Relaxed structures: Pt3Ni2Au

In Pt3Ni2Au, every Au atom was replaced by Cu, Ag, Cd or In. Each began in the structure of Pt3Ni2Au, and the atoms and the lattice relaxed within its symmetry.

Pt3Ni2Au (P4/mmm), spin-polarized, relaxed in LDA (VASP) (doubtful):
{"group": "P4/mmm", "cell": {"a": 2.721, "c": 11.018}, "sites": [["Au", "1b", 0, 0, 0.5], ["Ni", "2g", 0, 0, 0.1549], ["Pt", "1c", 0.5, 0.5, 0], ["Pt", "2h", 0.5, 0.5, 0.308]]}

Pt3Ni2Au (P4/mmm), spin-polarized, relaxed in MS0 (VASP) (doubtful):
{"group": "P4/mmm", "cell": {"a": 2.723, "c": 11.172}, "sites": [["Au", "1b", 0, 0, 0.5], ["Ni", "2g", 0, 0, 0.1574], ["Pt", "1c", 0.5, 0.5, 0], ["Pt", "2h", 0.5, 0.5, 0.3101]]}

Pt3Ni2Cu (P4/mmm), spin-polarized, relaxed in LDA (VASP) (doubtful):
{"group": "P4/mmm", "cell": {"a": 2.684, "c": 10.575}, "sites": [["Cu", "1b", 0, 0, 0.5], ["Ni", "2g", 0, 0, 0.1647], ["Pt", "1c", 0.5, 0.5, 0], ["Pt", "2h", 0.5, 0.5, 0.329]]}

Pt3Ni2Cu (P4/mmm), spin-polarized, relaxed in r2SCAN (our DFT code) (doubtful):
{"group": "P4/mmm", "cell": {"a": 2.729, "c": 10.677}, "sites": [["Cu", "1b", 0, 0, 0.5], ["Ni", "2g", 0, 0, 0.1664], ["Pt", "1c", 0.5, 0.5, 0], ["Pt", "2h", 0.5, 0.5, 0.3294]]}

Pt3Ni2Cu (P4/mmm), spin-polarized, relaxed in MS0 (VASP) (doubtful):
{"group": "P4/mmm", "cell": {"a": 2.7, "c": 10.61}, "sites": [["Cu", "1b", 0, 0, 0.5], ["Ni", "2g", 0, 0, 0.1666], ["Pt", "1c", 0.5, 0.5, 0], ["Pt", "2h", 0.5, 0.5, 0.3302]]}

Pt3Ni2Ag (P4/mmm), spin-polarized, relaxed in LDA (VASP) (doubtful):
{"group": "P4/mmm", "cell": {"a": 2.705, "c": 11.05}, "sites": [["Ag", "1b", 0, 0, 0.5], ["Ni", "2g", 0, 0, 0.156], ["Pt", "1c", 0.5, 0.5, 0], ["Pt", "2h", 0.5, 0.5, 0.3098]]}

Pt3Ni2Ag (P4/mmm), spin-polarized, relaxed in r2SCAN (our DFT code) (doubtful):
{"group": "P4/mmm", "cell": {"a": 2.75, "c": 11.231}, "sites": [["Ag", "1b", 0, 0, 0.5], ["Ni", "2g", 0, 0, 0.1571], ["Pt", "1c", 0.5, 0.5, 0], ["Pt", "2h", 0.5, 0.5, 0.3085]]}

Pt3Ni2Ag (P4/mmm), spin-polarized, relaxed in MS0 (VASP) (doubtful):
{"group": "P4/mmm", "cell": {"a": 2.721, "c": 11.169}, "sites": [["Ag", "1b", 0, 0, 0.5], ["Ni", "2g", 0, 0, 0.1576], ["Pt", "1c", 0.5, 0.5, 0], ["Pt", "2h", 0.5, 0.5, 0.3097]]}

Pt3Ni2Cd (P4/mmm), spin-polarized, relaxed in LDA (VASP):
{"group": "P4/mmm", "cell": {"a": 2.764, "c": 10.812}, "sites": [["Cd", "1b", 0, 0, 0.5], ["Ni", "2g", 0, 0, 0.1539], ["Pt", "1c", 0.5, 0.5, 0], ["Pt", "2h", 0.5, 0.5, 0.3075]]}

Pt3Ni2Cd (P4/mmm), spin-polarized, relaxed in r2SCAN (our DFT code) (doubtful):
{"group": "P4/mmm", "cell": {"a": 2.81, "c": 10.923}, "sites": [["Cd", "1b", 0, 0, 0.5], ["Ni", "2g", 0, 0, 0.1555], ["Pt", "1c", 0.5, 0.5, 0], ["Pt", "2h", 0.5, 0.5, 0.3081]]}

Pt3Ni2Cd (P4/mmm), spin-polarized, relaxed in MS0 (VASP) (doubtful):
{"group": "P4/mmm", "cell": {"a": 2.777, "c": 10.951}, "sites": [["Cd", "1b", 0, 0, 0.5], ["Ni", "2g", 0, 0, 0.1559], ["Pt", "1c", 0.5, 0.5, 0], ["Pt", "2h", 0.5, 0.5, 0.3076]]}

Pt3Ni2In (P4/mmm), spin-polarized, relaxed in LDA (VASP) (doubtful):
{"group": "P4/mmm", "cell": {"a": 2.922, "c": 9.775}, "sites": [["In", "1b", 0, 0, 0.5], ["Ni", "2g", 0, 0, 0.1481], ["Pt", "1c", 0.5, 0.5, 0], ["Pt", "2h", 0.5, 0.5, 0.3057]]}

Pt3Ni2In (P4/mmm), spin-polarized, relaxed in r2SCAN (our DFT code):
{"group": "P4/mmm", "cell": {"a": 2.888, "c": 10.421}, "sites": [["In", "1b", 0, 0, 0.5], ["Ni", "2g", 0, 0, 0.1525], ["Pt", "1c", 0.5, 0.5, 0], ["Pt", "2h", 0.5, 0.5, 0.3104]]}

Pt3Ni2In (P4/mmm), spin-polarized, relaxed in MS0 (VASP) (doubtful):
{"group": "P4/mmm", "cell": {"a": 2.834, "c": 10.607}, "sites": [["In", "1b", 0, 0, 0.5], ["Ni", "2g", 0, 0, 0.1539], ["Pt", "1c", 0.5, 0.5, 0], ["Pt", "2h", 0.5, 0.5, 0.3108]]}

Pt3Ni2In (P4/mmm), spin-polarized, relaxed in HSE06 (our DFT code) (doubtful):
{"group": "P4/mmm", "cell": {"a": 2.866, "c": 10.853}, "sites": [["In", "1b", 0, 0, 0.5], ["Ni", "2g", 0, 0, 0.1566], ["Pt", "1c", 0.5, 0.5, 0], ["Pt", "2h", 0.5, 0.5, 0.3168]]}

Pt3Ni2In (P4/mmm), held on the lattice of Pt3Ni2Au, spin-polarized, relaxed in PBEsol (our DFT code):
{"group": "P4/mmm", "cell": {"a": 2.732, "c": 11.163}, "sites": [["In", "1b", 0, 0, 0.5], ["Ni", "2g", 0, 0, 0.1543], ["Pt", "1c", 0.5, 0.5, 0], ["Pt", "2h", 0.5, 0.5, 0.3134]]}

Pt3Ni2In (P4/mmm), held on the lattice of Pt3Ni2Au, spin-polarized, relaxed in LDA (VASP):
{"group": "P4/mmm", "cell": {"a": 2.721, "c": 11.017}, "sites": [["In", "1b", 0, 0, 0.5], ["Ni", "2g", 0, 0, 0.1539], ["Pt", "1c", 0.5, 0.5, 0], ["Pt", "2h", 0.5, 0.5, 0.3126]]}

Pt3Ni2In (P4/mmm), held on the lattice of Pt3Ni2Au, spin-polarized, relaxed in r2SCAN (our DFT code) (doubtful):
{"group": "P4/mmm", "cell": {"a": 2.761, "c": 11.201}, "sites": [["In", "1b", 0, 0, 0.5], ["Ni", "2g", 0, 0, 0.1549], ["Pt", "1c", 0.5, 0.5, 0], ["Pt", "2h", 0.5, 0.5, 0.3134]]}

Pt3Ni2In (P4/mmm), held on the lattice of Pt3Ni2Au, spin-polarized, relaxed in MS0 (VASP) (doubtful):
{"group": "P4/mmm", "cell": {"a": 2.722, "c": 11.173}, "sites": [["In", "1b", 0, 0, 0.5], ["Ni", "2g", 0, 0, 0.1558], ["Pt", "1c", 0.5, 0.5, 0], ["Pt", "2h", 0.5, 0.5, 0.313]]}
